Relaxed structures: TiSi3C4

In TiSi3C4, every Ti atom was replaced by Mo or W. Each began in the structure of TiSi3C4, and the atoms and the lattice relaxed within its symmetry.

TiSi3C4 (P3m1), relaxed in PBEsol (VASP):
{"group": "P3m1", "cell": {"a": 3.122, "c": 10.384}, "sites": [["C", "1a", 0, 0, 0.7368], ["C", "1b", "1/3", "2/3", 0.0141], ["C", "1b", "1/3", "2/3", 0.497], ["C", "1c", "2/3", "1/3", 0.2546], ["Si", "1b", "1/3", "2/3", 0.1953], ["Si", "1b", "1/3", "2/3", 0.6808], ["Si", "1c", "2/3", "1/3", 0.438], ["Ti", "1a", 0, 0, 0.9353]]}

WSi3C4 (P3m1), relaxed in PBEsol (VASP):
{"group": "P3m1", "cell": {"a": 3.086, "c": 10.614}, "sites": [["C", "1a", 0, 0, 0.733], ["C", "1b", "1/3", "2/3", 0.0213], ["C", "1b", "1/3", "2/3", 0.495], ["C", "1c", "2/3", "1/3", 0.2574], ["Si", "1b", "1/3", "2/3", 0.2006], ["Si", "1b", "1/3", "2/3", 0.6756], ["Si", "1c", "2/3", "1/3", 0.4374], ["W", "1a", 0, 0, 0.9316]]}

WSi3C4 (P3m1), relaxed in LDA (Quantum ESPRESSO):
{"group": "P3m1", "cell": {"a": 3.066, "c": 10.543}, "sites": [["C", "1a", 0, 0, 0.7327], ["C", "1b", "1/3", "2/3", 0.0216], ["C", "1b", "1/3", "2/3", 0.495], ["C", "1c", "2/3", "1/3", 0.2575], ["Si", "1b", "1/3", "2/3", 0.2007], ["Si", "1b", "1/3", "2/3", 0.6755], ["Si", "1c", "2/3", "1/3", 0.4374], ["W", "1a", 0, 0, 0.9315]]}
